Trigonal Sc5In3N8 from first principles

Sc5In3N8 was modelled from Sc5Al3N8 (R-3m; itself made from ScN by substitution) by replacing Al by In.

How was it computed?
Structure relaxed by r2SCAN in a DFT program. Relaxed separately: the hybrid HSE06.

Computing times, on virtual CPUs of a shared Intel Xeon server
Method | k-points | One run
r2SCAN | 10×10×10 | 2.7 min on 2 CPUs
r2SCAN0 | 5×5×5 | 72 s on 6 CPUs
HSE06 | 5×5×5 | 72 s on 4 CPUs
One run is the wall time to compute the 16-atom cell from scratch, at fixed geometry with those k-points, plus any analysis of its bands, orbitals and charges, which differs between methods. Semilocal runs correct the energies, forces and stresses of r2SCAN0 and HSE06 for a coarse k-mesh, and a single run's time leaves them out.

For the thermal conductivity, force constants were fitted to randomly displaced supercells, with k-meshes of their own, for the phonons' Boltzmann equation with three-phonon, four-phonon and isotope scattering. The crystal is perfect, ordered and at its 0 K volume, and conduction and scattering by electrons are left out. With r2SCAN or PBEsol, half of about 90 measured crystals came within a fifth and nine in ten within a factor of 2, not counting the softest and most anharmonic, for which no value is given. Heat that tunnels between modes is added, by Wigner's formula. A random alloy can conduct several times less than an ordered one, and tens of times less if its masses differ widely. A learned potential lacks long-range dipole forces, and is typically 10 to 25% from DFT. The HSE06 k-mesh is coarse, which can put its gap about 0.05 eV off.

Where are the atoms?
The crystal is trigonal (R-3m). Its primitive cell in fractional coordinates:
a, b, c = 3.239, 3.239, 20.944 Å; α, β, γ = 90°, 94.43°, 120°
N 0.3732 0.6866 0.0599
N 0.6268 0.3134 0.9401
N 0.8727 0.9363 0.809
N 0.1248 0.5624 0.6873
N 0.377 0.1885 0.5655
N 0.623 0.8115 0.4345
N 0.8752 0.4376 0.3127
N 0.1273 0.0637 0.191
In 0.7503 0.3752 0.1255
In 0.2497 0.6248 0.8745
In 0 0.5 0.5
Sc 0 0 0
Sc 0.4996 0.2498 0.7493
Sc 0.7501 0.8751 0.6252
Sc 0.2499 0.1249 0.3748
Sc 0.5004 0.7502 0.2507

What does the calculation predict?
Band gap (eV): r2SCAN gives 1.49, HSE06 gives 2.20
Formation energy (eV/atom): r2SCAN gives −1.319, HSE06 gives −1.183
Volume per atom (Å³): r2SCAN gives 11.84, HSE06 gives 11.74
Mean lattice thermal conductivity at 300 K (W/(m K)): r2SCAN gives 11.1

In r2SCAN the gap is indirect; the valence edge is mainly N p; the conduction edge is mainly Sc d. r2SCAN0 typically makes a semiconductor's gap 0.7 eV too wide. The hybrid r2SCAN0 in a DFT program disagrees on the band gap, giving 3.20 eV.

What is known of its stability?
At 0 K, r2SCAN finds no imaginary vibration at the zone centre.